Relaxed structures: GeSi5C5Sn

The amount of B in GeSi5C5Sn was varied, by putting it in place of one C atom (site 2 of 5) in cells of 48 and 12 atoms. In each cell the atoms and the lattice relaxed.

B substituting for C (site 2 of 5) in GeSi5C5Sn (P3m1), 5% B, relaxed in PBE (VASP):
{"group": "P3m1", "cell": {"a": 6.514, "c": 16.824}, "sites": [["B", "1a", 0, 0, 0.8284], ["C", "1a", 0, 0, 0.3123], ["C", "1b", "1/3", "2/3", 0.0142], ["C", "1c", "2/3", "1/3", 0.164], ["C", "1c", "2/3", "1/3", 0.6816], ["C", "3d", 0.1669, 0.3338, 0.163], ["C", "3d", 0.1682, 0.3364, 0.6799], ["C", "3d", 0.3361, 0.1681, 0.0165], ["C", "3d", 0.5001, 0.0001, 0.3124], ["C", "3d", 0.501, 0.002, 0.8278], ["Ge", "1b", "1/3", "2/3", 0.4864], ["Ge", "3d", 0.3322, 0.1661, 0.4896], ["Si", "1a", 0, 0, 0.1973], ["Si", "1a", 0, 0, 0.715], ["Si", "1b", "1/3", "2/3", 0.344], ["Si", "1c", "2/3", "1/3", 0.0504], ["Si", "1c", "2/3", "1/3", 0.5698], ["Si", "3d", 0.1666, 0.3332, 0.0489], ["Si", "3d", 0.1697, 0.3393, 0.5687], ["Si", "3d", 0.3334, 0.1667, 0.3451], ["Si", "3d", 0.5001, 0.0002, 0.7185], ["Si", "3d", 0.5001, 0.0002, 0.1976], ["Sn", "1b", "1/3", "2/3", 0.8808], ["Sn", "3d", 0.3327, 0.1663, 0.8841]]}

B substituting for C (site 2 of 5) in GeSi5C5Sn (P3m1), 20% B, relaxed in PBE (VASP):
12
Lattice="1.6231 -2.8113 0 -3.2462 0 0 0 0 -17.1452" pbc="T T T"
Sn 0 0 -15.281
B -1.623 -0.937 -14.16
Si -1.623 -0.937 -12.191
C 0 -1.874 -11.552
Si 0 -1.874 -9.679
Ge 0 0 -8.327
Si 0 0 -5.908
C -1.623 -0.937 -5.355
Si -1.623 -0.937 -3.424
C 0 -1.874 -2.844
Si 0 -1.874 -0.926
C 0 0 -0.366
